Relaxed structures: Zn3MoN4

In Zn3MoN4, one N atom in 16 (site 2 of 3) was replaced by Si, S or As. All runs used one cell of 32 atoms, in which the atoms and the lattice relaxed.

Zn3MoN4 (Pmn21), relaxed in HSE06:
{"group": "Pmn2_1", "cell": {"a": 6.52, "b": 5.642, "c": 5.303}, "sites": [["Mo", "2a", 0, 0.8297, 0.4998], ["N", "2a", 0, 0.1393, 0.385], ["N", "2a", 0, 0.828, 0.8459], ["N", "4b", 0.2343, 0.675, 0.3855], ["Zn", "2a", 0, 0.1655, 0.9989], ["Zn", "4b", 0.2483, 0.3321, 0.5002]]}

Si substituting for N (site 2 of 3) in Zn3MoN4 (Pmn21), 1 in 16, spin-polarized, relaxed in HSE06:
32
Lattice="0 -5.7067 -5.4283 0 5.6874 -5.408 6.5588 0.0097 5.4182" pbc="T T T"
N 0 -0.885 -8.902
Mo 0 0.949 -8.507
N 0 -4.757 -6.294
Si 0 1.013 -6.187
N 1.747 -1.899 -6.042
N 3.223 0.799 -6.045
Zn 1.672 -3.848 -5.525
Zn 0 4.674 -5.501
Mo 3.224 -0.954 -5.405
Zn 0 -1.156 -5.275
Zn 1.875 2.078 -5.189
N 3.275 -0.996 -3.564
N 3.283 4.701 -3.554
N 1.586 -3.844 -3.452
N 4.973 1.853 -3.442
N 0 -0.838 -3.235
N 1.562 1.846 -3.216
Zn 3.237 -4.795 -2.695
Zn 1.65 -1.943 -2.696
Zn 4.962 -1.851 -2.682
Mo 0 0.944 -2.699
Zn 3.322 0.902 -2.685
Zn 1.597 3.846 -2.672
Zn 4.909 3.754 -2.686
N 4.811 -1.889 -0.624
N 1.819 -1.781 -0.646
N 3.336 0.808 -0.627
N 4.74 3.916 -0.636
Zn 4.887 -3.838 -0.107
Mo 3.334 -0.945 0.013
Zn 4.684 2.088 0.23
N 4.996 1.855 2.202

Si substituting for N (site 2 of 3) in Zn3MoN4 (Pmn21), 1 in 16, spin-polarized, relaxed in PBEsol:
32
Lattice="0 -5.6586 -5.3988 0 5.6468 -5.3864 6.4969 0.0059 5.3926" pbc="T T T"
N 0 -0.903 -8.86
Mo 0 0.947 -8.469
N 0 -4.72 -6.242
Si 0 1.004 -6.148
N 1.704 -1.89 -6.028
N 3.194 0.819 -6.035
Zn 1.65 -3.813 -5.476
Zn 0 4.645 -5.467
Mo 3.192 -0.943 -5.382
Zn 0 -1.156 -5.237
Zn 1.864 2.069 -5.166
N 3.245 -0.982 -3.526
N 3.251 4.671 -3.52
N 1.602 -3.793 -3.439
N 4.894 1.86 -3.433
N 0 -0.858 -3.234
N 1.571 1.846 -3.213
Zn 3.202 -4.75 -2.676
Zn 1.638 -1.932 -2.677
Zn 4.915 -1.835 -2.664
Mo 0 0.937 -2.695
Zn 3.295 0.903 -2.67
Zn 4.859 3.721 -2.671
Zn 1.582 3.818 -2.658
N 1.775 -1.781 -0.655
N 4.792 -1.884 -0.635
N 3.303 0.825 -0.642
N 4.722 3.872 -0.648
Zn 4.847 -3.807 -0.083
Mo 3.305 -0.937 0.01
Zn 4.633 2.074 0.227
N 4.926 1.852 2.179

Si substituting for N (site 2 of 3) in Zn3MoN4 (Pmn21), 1 in 16, spin-polarized, relaxed in r2SCAN:
32
Lattice="0 -5.6873 -5.4123 0 5.674 -5.3984 6.5368 0.0066 5.4054" pbc="T T T"
N 0 -0.898 -8.883
Mo 0 0.951 -8.481
N 0 -4.742 -6.258
Si 0 1.006 -6.157
N 1.725 -1.897 -6.036
N 3.218 0.819 -6.041
Zn 1.664 -3.829 -5.499
Zn 0 4.662 -5.485
Mo 3.213 -0.947 -5.394
Zn 0 -1.152 -5.26
Zn 1.865 2.073 -5.185
N 3.266 -0.987 -3.536
N 3.271 4.694 -3.529
N 1.601 -3.82 -3.448
N 4.936 1.86 -3.441
N 0 -0.858 -3.233
N 1.574 1.85 -3.217
Zn 3.225 -4.77 -2.685
Zn 1.649 -1.94 -2.687
Zn 4.946 -1.848 -2.675
Mo 0 0.94 -2.696
Zn 3.312 0.91 -2.678
Zn 4.888 3.741 -2.68
Zn 1.591 3.833 -2.668
N 1.795 -1.787 -0.65
N 4.812 -1.89 -0.631
N 3.319 0.825 -0.636
N 4.741 3.894 -0.643
Zn 4.873 -3.822 -0.093
Mo 3.323 -0.94 0.012
Zn 4.672 2.08 0.221
N 4.963 1.857 2.188

S substituting for N (site 2 of 3) in Zn3MoN4 (Pmn21), 1 in 16, spin-polarized, relaxed in HSE06:
32
Lattice="0 -5.7007 -5.374 0 5.684 -5.3566 6.5865 0.0083 5.3653" pbc="T T T"
N 0 -0.904 -8.743
Mo 0 0.891 -8.396
N 0 -4.742 -6.183
S 0 1.006 -6.105
N 1.755 -1.86 -5.985
N 3.302 0.785 -5.993
Zn 0 4.678 -5.452
Zn 1.675 -3.812 -5.416
Mo 3.271 -0.955 -5.36
Zn 0 -1.177 -5.239
Zn 1.874 1.994 -5.22
N 3.292 -0.967 -3.526
N 3.294 4.725 -3.517
N 1.586 -3.8 -3.389
N 5 1.893 -3.381
N 0 -0.804 -3.231
N 1.547 1.841 -3.224
Zn 3.247 -4.741 -2.687
Zn 1.66 -1.927 -2.674
Zn 4.939 -1.88 -2.668
Mo 0 0.958 -2.653
Zn 3.339 0.951 -2.678
Zn 1.647 3.812 -2.66
Zn 4.926 3.765 -2.666
N 4.831 -1.851 -0.62
N 1.795 -1.816 -0.619
N 3.285 0.794 -0.628
N 4.792 3.877 -0.61
Zn 4.912 -3.804 -0.051
Mo 3.315 -0.946 0.005
Zn 4.713 2.003 0.145
N 5.04 1.849 2.141

S substituting for N (site 2 of 3) in Zn3MoN4 (Pmn21), 1 in 16, spin-polarized, relaxed in PBEsol:
32
Lattice="0 -5.6513 -5.3519 0 5.634 -5.3337 6.5319 0.0086 5.3428" pbc="T T T"
N 0 -0.917 -8.72
Mo 0 0.897 -8.351
N 0 -4.706 -6.139
S 0 0.99 -6.08
N 1.718 -1.86 -5.971
N 3.277 0.804 -5.983
Zn 1.653 -3.785 -5.391
Zn 0 4.635 -5.412
Mo 3.242 -0.948 -5.338
Zn 0 -1.184 -5.213
Zn 1.866 1.985 -5.196
N 3.264 -0.955 -3.485
N 3.268 4.688 -3.476
N 1.591 -3.763 -3.375
N 4.941 1.879 -3.366
N 0 -0.829 -3.236
N 1.556 1.837 -3.226
Zn 3.227 -4.7 -2.669
Zn 1.651 -1.905 -2.656
Zn 4.901 -1.86 -2.653
Mo 0 0.946 -2.651
Zn 3.305 0.943 -2.66
Zn 4.881 3.738 -2.647
Zn 1.631 3.783 -2.644
N 4.814 -1.851 -0.629
N 1.756 -1.808 -0.631
N 3.255 0.813 -0.64
N 4.775 3.835 -0.622
Zn 4.879 -3.776 -0.048
Mo 3.29 -0.939 0.005
Zn 4.666 1.994 0.147
N 4.976 1.846 2.117

S substituting for N (site 2 of 3) in Zn3MoN4 (Pmn21), 1 in 16, spin-polarized, relaxed in r2SCAN:
32
Lattice="0 -5.6827 -5.3655 0 5.665 -5.3469 6.5658 0.0089 5.3562" pbc="T T T"
N 0 -0.923 -8.739
Mo 0 0.887 -8.377
N 0 -4.732 -6.156
S 0 0.995 -6.087
N 1.735 -1.864 -5.984
N 3.294 0.802 -5.993
Zn 1.666 -3.801 -5.405
Mo 3.26 -0.951 -5.351
Zn 0 4.655 -5.434
Zn 0 -1.188 -5.228
Zn 1.87 1.991 -5.212
N 3.281 -0.958 -3.5
N 3.284 4.716 -3.491
N 1.593 -3.78 -3.389
N 4.973 1.894 -3.38
N 0 -0.825 -3.235
N 1.558 1.843 -3.227
Zn 3.239 -4.719 -2.679
Zn 1.658 -1.92 -2.666
Zn 4.924 -1.875 -2.663
Mo 0 0.952 -2.652
Zn 3.327 0.955 -2.67
Zn 1.642 3.799 -2.654
Zn 4.908 3.754 -2.656
N 4.831 -1.855 -0.628
N 1.774 -1.817 -0.626
N 3.272 0.811 -0.636
N 4.792 3.857 -0.617
Zn 4.9 -3.792 -0.049
Mo 3.306 -0.942 0.005
Zn 4.696 2 0.144
N 5.007 1.852 2.129

As substituting for N (site 2 of 3) in Zn3MoN4 (Pmn21), 1 in 16, relaxed in HSE06:
32
Lattice="0 -5.6832 -5.4086 0 5.6774 -5.4025 6.6044 0.0029 5.4056" pbc="T T T"
N 0 -0.835 -8.86
Mo 0 0.963 -8.424
N 0 -4.734 -6.273
As 0 1.029 -6.108
N 1.766 -1.868 -6.029
N 3.318 0.788 -6.037
Zn 1.66 -3.821 -5.502
Zn 0 4.666 -5.502
Mo 3.27 -0.95 -5.395
Zn 0 -1.201 -5.259
Zn 1.93 2.031 -5.214
N 3.306 -0.98 -3.55
N 3.299 4.7 -3.547
N 1.574 -3.824 -3.445
N 5.031 1.856 -3.442
N 0 -0.827 -3.237
N 1.567 1.849 -3.221
Zn 3.261 -4.758 -2.687
Zn 1.668 -1.916 -2.693
Zn 4.981 -1.843 -2.68
Zn 3.343 0.922 -2.684
Mo 0 0.956 -2.699
Zn 1.623 3.837 -2.677
Zn 4.937 3.764 -2.69
N 4.838 -1.866 -0.623
N 1.822 -1.794 -0.638
N 3.286 0.791 -0.631
N 4.782 3.886 -0.635
Zn 4.944 -3.818 -0.097
Mo 3.335 -0.947 0.01
Zn 4.674 2.034 0.191
N 5.037 1.852 2.185

As substituting for N (site 2 of 3) in Zn3MoN4 (Pmn21), 1 in 16, relaxed in PBEsol:
32
Lattice="0 -5.6376 -5.3811 0 5.6335 -5.3769 6.5479 0.002 5.379" pbc="T T T"
N 0 -0.865 -8.823
Mo 0 0.954 -8.389
N 0 -4.701 -6.222
As 0 1.009 -6.076
N 1.729 -1.865 -6.013
N 3.288 0.809 -6.023
Zn 1.641 -3.791 -5.455
Zn 0 4.627 -5.465
Mo 3.239 -0.94 -5.371
Zn 0 -1.215 -5.224
Zn 1.922 2.028 -5.184
N 3.278 -0.966 -3.512
N 3.27 4.67 -3.51
N 1.592 -3.777 -3.429
N 4.956 1.859 -3.427
N 0 -0.848 -3.237
N 1.576 1.846 -3.218
Zn 3.229 -4.71 -2.669
Zn 1.658 -1.905 -2.675
Zn 4.942 -1.827 -2.663
Mo 0 0.947 -2.693
Zn 3.318 0.926 -2.667
Zn 4.89 3.731 -2.673
Zn 1.606 3.809 -2.661
N 4.819 -1.863 -0.634
N 1.781 -1.79 -0.648
N 3.26 0.811 -0.644
N 4.767 3.845 -0.646
Zn 4.907 -3.789 -0.076
Mo 3.309 -0.938 0.008
Zn 4.626 2.03 0.195
N 4.972 1.848 2.161

As substituting for N (site 2 of 3) in Zn3MoN4 (Pmn21), 1 in 16, relaxed in r2SCAN:
32
Lattice="0 -5.6659 -5.3951 0 5.662 -5.391 6.5832 0.002 5.393" pbc="T T T"
N 0 -0.857 -8.845
Mo 0 0.96 -8.406
N 0 -4.722 -6.239
As 0 1.015 -6.089
N 1.745 -1.871 -6.024
N 3.308 0.807 -6.032
Zn 1.654 -3.806 -5.478
Zn 0 4.648 -5.484
Mo 3.258 -0.944 -5.384
Zn 0 -1.211 -5.243
Zn 1.923 2.03 -5.204
N 3.296 -0.97 -3.524
N 3.287 4.693 -3.522
N 1.59 -3.801 -3.44
N 4.993 1.863 -3.438
N 0 -0.846 -3.237
N 1.579 1.852 -3.222
Zn 3.25 -4.732 -2.678
Zn 1.667 -1.913 -2.684
Zn 4.967 -1.839 -2.673
Zn 3.334 0.932 -2.676
Mo 0 0.951 -2.695
Zn 1.616 3.825 -2.671
Zn 4.916 3.751 -2.682
N 4.838 -1.869 -0.631
N 1.799 -1.798 -0.644
N 3.275 0.809 -0.639
N 4.784 3.866 -0.642
Zn 4.93 -3.804 -0.085
Mo 3.325 -0.942 0.009
Zn 4.66 2.032 0.189
N 5.005 1.854 2.171
